Relaxed structures: Ba4PbSeI2

In Ba4PbSeI2, one I atom in 8 (site 1 of 2) was replaced by S or Cl. All runs used one cell of 32 atoms, in which the atoms and the lattice relaxed.

Ba4PbSeI2 (P2/m), relaxed in PBEsol:
{"group": "P2/m", "cell": {"a": 8.387, "b": 4.871, "c": 8.648, "beta": 109.28}, "sites": [["Ba", "2m", 0.2655, 0, 0.7857], ["Ba", "2n", 0.247, 0.5, 0.2247], ["I", "1f", 0, 0.5, 0.5], ["I", "1g", 0.5, 0, 0.5], ["Pb", "1a", 0, 0, 0], ["Se", "1e", 0.5, 0.5, 0]]}

Ba4PbSeI2 (P2/m), relaxed in r2SCAN+rVV10:
{"group": "P2/m", "cell": {"a": 8.475, "b": 4.921, "c": 8.744, "beta": 109.21}, "sites": [["Ba", "2m", 0.2641, 0, 0.7869], ["Ba", "2n", 0.2449, 0.5, 0.2223], ["I", "1f", 0, 0.5, 0.5], ["I", "1g", 0.5, 0, 0.5], ["Pb", "1a", 0, 0, 0], ["Se", "1e", 0.5, 0.5, 0]]}

Ba4PbSeI2 (P2/m), relaxed in PBE0:
{"group": "P2/m", "cell": {"a": 8.52, "b": 5.031, "c": 8.866, "beta": 109.34}, "sites": [["Ba", "2m", 0.2636, 0, 0.7921], ["Ba", "2n", 0.2387, 0.5, 0.2152], ["I", "1f", 0, 0.5, 0.5], ["I", "1g", 0.5, 0, 0.5], ["Pb", "1a", 0, 0, 0], ["Se", "1e", 0.5, 0.5, 0]]}

Ba4PbSeI2 (P2/m), relaxed in HSE06:
{"group": "P2/m", "cell": {"a": 8.521, "b": 5.032, "c": 8.871, "beta": 109.33}, "sites": [["Ba", "2m", 0.2637, 0, 0.7921], ["Ba", "2n", 0.2389, 0.5, 0.2153], ["I", "1f", 0, 0.5, 0.5], ["I", "1g", 0.5, 0, 0.5], ["Pb", "1a", 0, 0, 0], ["Se", "1e", 0.5, 0.5, 0]]}

S substituting for I (site 1 of 2) in Ba4PbSeI2 (P2/m), 1 in 8, relaxed in r2SCAN:
{"group": "C2/m", "cell": {"a": 17.227, "b": 19.601, "c": 10.052, "beta": 124.78}, "sites": [["Ba", "4i", 0.2362, 0, 0.748], ["Ba", "4i", 0.2379, 0, 0.2195], ["Ba", "8j", 0.0104, 0.116, 0.7648], ["Ba", "8j", 0.014, 0.3757, 0.7952], ["Ba", "8j", 0.2346, 0.2481, 0.2178], ["I", "2d", 0, 0.5, 0.5], ["I", "4h", 0, 0.2525, 0.5], ["I", "8j", 0.2477, 0.3744, 0.4991], ["Pb", "8j", 0.2491, 0.1248, 0.9965], ["S", "2c", 0, 0, 0.5], ["Se", "2a", 0, 0, 0], ["Se", "2b", 0, 0.5, 0], ["Se", "4g", 0, 0.2471, 0]]}

S substituting for I (site 1 of 2) in Ba4PbSeI2 (P2/m), 1 in 8, relaxed in PBEsol:
{"group": "C2/m", "cell": {"a": 16.937, "b": 19.099, "c": 9.885, "beta": 125.06}, "sites": [["Ba", "4i", 0.2364, 0, 0.7447], ["Ba", "4i", 0.2385, 0, 0.2256], ["Ba", "8j", 0.0081, 0.1162, 0.762], ["Ba", "8j", 0.0102, 0.3753, 0.7901], ["Ba", "8j", 0.2354, 0.2483, 0.2238], ["I", "2d", 0, 0.5, 0.5], ["I", "4h", 0, 0.2522, 0.5], ["I", "8j", 0.2485, 0.3746, 0.4992], ["Pb", "8j", 0.2499, 0.3751, 0.0015], ["S", "2c", 0, 0, 0.5], ["Se", "2a", 0, 0, 0], ["Se", "2b", 0, 0.5, 0], ["Se", "4g", 0, 0.2461, 0]]}

S substituting for I (site 1 of 2) in Ba4PbSeI2 (P2/m), 1 in 8, relaxed in r2SCAN+rVV10:
{"group": "C2/m", "cell": {"a": 17.084, "b": 19.447, "c": 9.957, "beta": 124.88}, "sites": [["Ba", "4i", 0.2376, 0, 0.7484], ["Ba", "4i", 0.2386, 0, 0.2222], ["Ba", "8j", 0.0095, 0.1161, 0.7635], ["Ba", "8j", 0.0124, 0.3753, 0.7925], ["Ba", "8j", 0.2354, 0.2482, 0.2203], ["I", "2d", 0, 0.5, 0.5], ["I", "4h", 0, 0.2524, 0.5], ["I", "8j", 0.2478, 0.3744, 0.499], ["Pb", "8j", 0.2496, 0.1249, 0.9975], ["S", "2c", 0, 0, 0.5], ["Se", "2a", 0, 0, 0], ["Se", "2b", 0, 0.5, 0], ["Se", "4g", 0, 0.2462, 0]]}

S substituting for I (site 1 of 2) in Ba4PbSeI2 (P2/m), 1 in 8, relaxed in HSE06:
{"group": "C2/m", "cell": {"a": 17.249, "b": 19.58, "c": 10.061, "beta": 124.75}, "sites": [["Ba", "4i", 0.2348, 0, 0.7469], ["Ba", "4i", 0.2373, 0, 0.2182], ["Ba", "8j", 0.0109, 0.1159, 0.7651], ["Ba", "8j", 0.0147, 0.376, 0.7966], ["Ba", "8j", 0.2337, 0.248, 0.2166], ["I", "2d", 0, 0.5, 0.5], ["I", "4h", 0, 0.2525, 0.5], ["I", "8j", 0.248, 0.3746, 0.4994], ["Pb", "8j", 0.2489, 0.1248, 0.9961], ["S", "2c", 0, 0, 0.5], ["Se", "2a", 0, 0, 0], ["Se", "2b", 0, 0.5, 0], ["Se", "4g", 0, 0.2478, 0]]}

Cl substituting for I (site 1 of 2) in Ba4PbSeI2 (P2/m), 1 in 8, relaxed in r2SCAN:
{"group": "C2/m", "cell": {"a": 17.076, "b": 19.914, "c": 10.0, "beta": 124.31}, "sites": [["Ba", "4i", 0.2393, 0, 0.2186], ["Ba", "4i", 0.2464, 0.5, 0.2294], ["Ba", "8j", 0.012, 0.1219, 0.7813], ["Ba", "8j", 0.0132, 0.375, 0.7916], ["Ba", "8j", 0.2375, 0.2489, 0.2184], ["Cl", "2c", 0, 0, 0.5], ["I", "2d", 0, 0.5, 0.5], ["I", "4h", 0, 0.2504, 0.5], ["I", "8j", 0.2495, 0.3751, 0.5002], ["Pb", "8j", 0.2492, 0.1248, 0.9968], ["Se", "2a", 0, 0, 0], ["Se", "2b", 0, 0.5, 0], ["Se", "4g", 0, 0.2474, 0]]}

Cl substituting for I (site 1 of 2) in Ba4PbSeI2 (P2/m), 1 in 8, relaxed in PBEsol:
{"group": "C2/m", "cell": {"a": 16.779, "b": 19.457, "c": 9.792, "beta": 124.43}, "sites": [["Ba", "4i", 0.24, 0, 0.225], ["Ba", "4i", 0.2463, 0.5, 0.2338], ["Ba", "8j", 0.0097, 0.1216, 0.7775], ["Ba", "8j", 0.0101, 0.3747, 0.7873], ["Ba", "8j", 0.238, 0.249, 0.2244], ["Cl", "2c", 0, 0, 0.5], ["I", "2d", 0, 0.5, 0.5], ["I", "4h", 0, 0.2503, 0.5], ["I", "8j", 0.2497, 0.3751, 0.4999], ["Pb", "8j", 0.2497, 0.125, 0.9978], ["Se", "2a", 0, 0, 0], ["Se", "2b", 0, 0.5, 0], ["Se", "4g", 0, 0.2468, 0]]}

Cl substituting for I (site 1 of 2) in Ba4PbSeI2 (P2/m), 1 in 8, relaxed in r2SCAN+rVV10:
{"group": "C2/m", "cell": {"a": 16.967, "b": 19.659, "c": 9.904, "beta": 124.54}, "sites": [["Ba", "4i", 0.2397, 0, 0.2224], ["Ba", "4i", 0.2466, 0.5, 0.2326], ["Ba", "8j", 0.0104, 0.1215, 0.7777], ["Ba", "8j", 0.0116, 0.3747, 0.7887], ["Ba", "8j", 0.2378, 0.2489, 0.222], ["Cl", "2c", 0, 0, 0.5], ["I", "2d", 0, 0.5, 0.5], ["I", "4h", 0, 0.2505, 0.5], ["I", "8j", 0.2494, 0.375, 0.4999], ["Pb", "8j", 0.2492, 0.1248, 0.9968], ["Se", "2a", 0, 0, 0], ["Se", "2b", 0, 0.5, 0], ["Se", "4g", 0, 0.2469, 0]]}

Cl substituting for I (site 1 of 2) in Ba4PbSeI2 (P2/m), 1 in 8, relaxed in PBE0:
{"group": "C2/m", "cell": {"a": 17.038, "b": 20.088, "c": 10.001, "beta": 124.06}, "sites": [["Ba", "4i", 0.2391, 0, 0.2146], ["Ba", "4i", 0.2463, 0.5, 0.2258], ["Ba", "8j", 0.0132, 0.1223, 0.7844], ["Ba", "8j", 0.0145, 0.3752, 0.7941], ["Ba", "8j", 0.2374, 0.2489, 0.2146], ["Cl", "2c", 0, 0, 0.5], ["I", "2d", 0, 0.5, 0.5], ["I", "4h", 0, 0.2505, 0.5], ["I", "8j", 0.2497, 0.3752, 0.5005], ["Pb", "8j", 0.2492, 0.1249, 0.9968], ["Se", "2a", 0, 0, 0], ["Se", "2b", 0, 0.5, 0], ["Se", "4g", 0, 0.2478, 0]]}

Cl substituting for I (site 1 of 2) in Ba4PbSeI2 (P2/m), 1 in 8, relaxed in HSE06:
{"group": "C2/m", "cell": {"a": 17.04, "b": 20.089, "c": 10.006, "beta": 124.05}, "sites": [["Ba", "4i", 0.239, 0, 0.2148], ["Ba", "4i", 0.2463, 0.5, 0.2259], ["Ba", "8j", 0.0132, 0.1223, 0.7845], ["Ba", "8j", 0.0144, 0.3752, 0.7941], ["Ba", "8j", 0.2374, 0.2489, 0.2147], ["Cl", "2c", 0, 0, 0.5], ["I", "2d", 0, 0.5, 0.5], ["I", "4h", 0, 0.2504, 0.5], ["I", "8j", 0.2497, 0.3752, 0.5004], ["Pb", "8j", 0.2492, 0.1249, 0.9968], ["Se", "2a", 0, 0, 0], ["Se", "2b", 0, 0.5, 0], ["Se", "4g", 0, 0.2478, 0]]}
